Relaxed structures: Ti2Si3C5

A uniaxial stress strained Ti2Si3C5 along [1-100]. Positive strain is tensile. Indices refer to the conventional cell of the ordered crystal (R3m). The atoms and the rest of the lattice relaxed, so that the only stress is the imposed one.

Ti2Si3C5 (R3m), relaxed in r2SCAN (VASP):
{"group": "R3m", "cell": {"a": 3.17, "c": 39.388}, "sites": [["C", "3a", 0, 0, 0.0015], ["C", "3a", 0, 0, 0.1281], ["C", "3a", 0, 0, 0.3981], ["C", "3a", 0, 0, 0.6055], ["C", "3a", 0, 0, 0.867], ["Si", "3a", 0, 0, 0.0499], ["Si", "3a", 0, 0, 0.4469], ["Si", "3a", 0, 0, 0.6527], ["Ti", "3a", 0, 0, 0.1812], ["Ti", "3a", 0, 0, 0.9192]]}

Ti2Si3C5 (R3m), -0.8% uniaxial strain along [1-100], relaxed in r2SCAN (VASP):
{"group": "Cm", "cell": {"a": 5.447, "b": 3.176, "c": 13.274, "beta": 97.89}, "sites": [["C", "2a", 0.0014, 0, 0.0046], ["C", "2a", 0.1039, 0.5, 0.8169], ["C", "2a", 0.1282, 0, 0.3842], ["C", "2a", 0.3663, 0.5, 0.601], ["C", "2a", 0.3997, 0, 0.1943], ["Si", "2a", 0.0506, 0, 0.1496], ["Si", "2a", 0.152, 0.5, 0.9584], ["Si", "2a", 0.4477, 0, 0.3405], ["Ti", "2a", 0.1817, 0, 0.5433], ["Ti", "2a", 0.4186, 0.5, 0.7573]]}

Ti2Si3C5 (R3m), -0.8% uniaxial strain along [1-100], relaxed in PBEsol (VASP):
{"group": "Cm", "cell": {"a": 5.434, "b": 3.169, "c": 13.229, "beta": 97.88}, "sites": [["C", "2a", 0.0015, 0, 0.0043], ["C", "2a", 0.1037, 0.5, 0.8158], ["C", "2a", 0.1284, 0, 0.385], ["C", "2a", 0.3657, 0.5, 0.6006], ["C", "2a", 0.4, 0, 0.1947], ["Si", "2a", 0.0509, 0, 0.15], ["Si", "2a", 0.1519, 0.5, 0.958], ["Si", "2a", 0.448, 0, 0.3415], ["Ti", "2a", 0.1814, 0, 0.5437], ["Ti", "2a", 0.4185, 0.5, 0.7564]]}

Ti2Si3C5 (R3m), +0.8% uniaxial strain along [1-100], relaxed in r2SCAN (VASP):
{"group": "Cm", "cell": {"a": 5.535, "b": 3.164, "c": 13.237, "beta": 97.98}, "sites": [["C", "2a", 0.1034, 0.5, 0.8058], ["C", "2a", 0.1326, 0, 0.3992], ["C", "2a", 0.3721, 0.5, 0.6156], ["C", "2a", 0.3929, 0, 0.1838], ["C", "2a", 0.4984, 0.5, 0.9958], ["Si", "2a", 0.0538, 0.5, 0.6591], ["Si", "2a", 0.3465, 0, 0.0419], ["Si", "2a", 0.4509, 0.5, 0.8504], ["Ti", "2a", 0.0802, 0, 0.2424], ["Ti", "2a", 0.3193, 0.5, 0.456]]}

Ti2Si3C5 (R3m), +0.8% uniaxial strain along [1-100], relaxed in PBEsol (VASP):
{"group": "Cm", "cell": {"a": 5.521, "b": 3.156, "c": 13.189, "beta": 98.0}, "sites": [["C", "2a", 0.1035, 0.5, 0.8054], ["C", "2a", 0.1323, 0, 0.3995], ["C", "2a", 0.3717, 0.5, 0.6148], ["C", "2a", 0.3934, 0, 0.1849], ["C", "2a", 0.4986, 0.5, 0.9961], ["Si", "2a", 0.0535, 0.5, 0.658], ["Si", "2a", 0.3466, 0, 0.0423], ["Si", "2a", 0.4508, 0.5, 0.85], ["Ti", "2a", 0.0807, 0, 0.2433], ["Ti", "2a", 0.3189, 0.5, 0.4556]]}

Ti2Si3C5 (R3m), +1.6% uniaxial strain along [1-100], relaxed in r2SCAN (VASP):
{"group": "Cm", "cell": {"a": 5.578, "b": 3.159, "c": 13.217, "beta": 98.02}, "sites": [["C", "2a", 0.1048, 0.5, 0.8058], ["C", "2a", 0.1319, 0, 0.3993], ["C", "2a", 0.3722, 0.5, 0.6155], ["C", "2a", 0.3915, 0, 0.1842], ["C", "2a", 0.4984, 0.5, 0.996], ["Si", "2a", 0.0544, 0.5, 0.6589], ["Si", "2a", 0.3459, 0, 0.0421], ["Si", "2a", 0.4517, 0.5, 0.8504], ["Ti", "2a", 0.0797, 0, 0.2422], ["Ti", "2a", 0.3196, 0.5, 0.4557]]}

Ti2Si3C5 (R3m), +1.6% uniaxial strain along [1-100], relaxed in PBEsol (VASP):
{"group": "Cm", "cell": {"a": 5.565, "b": 3.151, "c": 13.166, "beta": 98.04}, "sites": [["C", "2a", 0.105, 0.5, 0.8055], ["C", "2a", 0.1316, 0, 0.3996], ["C", "2a", 0.3718, 0.5, 0.6146], ["C", "2a", 0.3918, 0, 0.1853], ["C", "2a", 0.4986, 0.5, 0.9964], ["Si", "2a", 0.0543, 0.5, 0.6578], ["Si", "2a", 0.3459, 0, 0.0425], ["Si", "2a", 0.4516, 0.5, 0.8499], ["Ti", "2a", 0.08, 0, 0.2431], ["Ti", "2a", 0.3192, 0.5, 0.4552]]}

Ti2Si3C5 (R3m), +1.6% uniaxial strain along [1-100], other dimensions held, relaxed in r2SCAN (VASP):
{"group": "Cm", "cell": {"a": 5.578, "b": 3.17, "c": 13.261, "beta": 98.06}, "sites": [["C", "2a", 0.1041, 0.5, 0.8058], ["C", "2a", 0.1319, 0, 0.3992], ["C", "2a", 0.3717, 0.5, 0.6155], ["C", "2a", 0.3925, 0, 0.1841], ["C", "2a", 0.4985, 0.5, 0.996], ["Si", "2a", 0.0538, 0.5, 0.659], ["Si", "2a", 0.3464, 0, 0.0421], ["Si", "2a", 0.4513, 0.5, 0.8504], ["Ti", "2a", 0.0804, 0, 0.2422], ["Ti", "2a", 0.3192, 0.5, 0.4557]]}

Ti2Si3C5 (R3m), +1.6% uniaxial strain along [1-100], other dimensions held, relaxed in PBEsol (VASP):
{"group": "Cm", "cell": {"a": 5.565, "b": 3.162, "c": 13.214, "beta": 98.07}, "sites": [["C", "2a", 0.1043, 0.5, 0.8055], ["C", "2a", 0.1317, 0, 0.3996], ["C", "2a", 0.3714, 0.5, 0.6146], ["C", "2a", 0.3928, 0, 0.1852], ["C", "2a", 0.4988, 0.5, 0.9963], ["Si", "2a", 0.0537, 0.5, 0.6579], ["Si", "2a", 0.3465, 0, 0.0425], ["Si", "2a", 0.4513, 0.5, 0.85], ["Ti", "2a", 0.0807, 0, 0.2431], ["Ti", "2a", 0.3189, 0.5, 0.4553]]}
